Mg2BiSb3O12 (Cmm2)

Mg2BiSb3O12 was modelled from MgBi2O6 (P42/mnm) by replacing 75% of the Bi by Sb in an ordered pattern.

How was it computed?
The geometry is from r2SCAN (our DFT code, 500 eV cutoff) under symmetry constraints. Single-point runs followed with the hybrid HSE03 (VASP). Values from PBEsol (our DFT code) follow a separate relaxation.

Computing times, on virtual CPUs of a shared Intel Xeon (Granite Rapids) server
Method | k-points | One run
r2SCAN (our DFT code) | 4×4×2 | 97 s on 1 CPU
PBEsol (our DFT code) | 4×4×2 | 57 s on 1 CPU
r2SCAN+D3(BJ) (our DFT code) | 4×4×2 | 39 s on 1 CPU
HSE03 (VASP) | 2×2×1 | not given
One run is the wall time to compute the 18-atom cell from scratch, at fixed geometry with those k-points, plus any analysis of its bands, orbitals and charges, which differs between methods.

Spin-orbit coupling is left out of the properties listed below, though the crystal holds Bi.

Where are the atoms?
data_Mg2BiSb3O12
_symmetry_space_group_name_H-M 'Cmm2'
_symmetry_Int_Tables_number 35
_cell_length_a 6.646
_cell_length_b 6.674
_cell_length_c 9.397
_cell_angle_alpha 90
_cell_angle_beta 90
_cell_angle_gamma 90
loop_
_atom_site_label
_atom_site_fract_x
_atom_site_fract_y
_atom_site_fract_z
O1 0 0.3124 0.6735
O2 0 0.301 0.3251
O3 0.1988 0 0.171
O4 0.2022 0 0.8378
O5 0 0.3107 0.003
O6 0.1937 0 0.4893
Mg1 0 0 0.0029
Mg2 0 0.5 0.4968
Sb1 0 0.5 0.838
Sb2 0 0 0.3276
Sb3 0 0.5 0.1684
Bi1 0 0 0.6669

What does the calculation predict?
Method | Band gap (eV) | Formation energy (eV/atom) | Volume per atom (Å³) | Bulk modulus (GPa)
r2SCAN | 1.16 | −1.807 | 11.58 | 174
HSE03 | 1.92 | n/a | n/a | n/a
PBEsol | 0.52 | −1.682 | 11.69 | 162

In r2SCAN the gap is direct; the valence edge is mainly O p.

What is known of its stability?
At 0 K, PBEsol finds no imaginary vibration at the zone centre. Its r2SCAN energy of mixing from MgBi2O6 and MgSb2O6 in the P42/mnm structure is +4 meV/atom.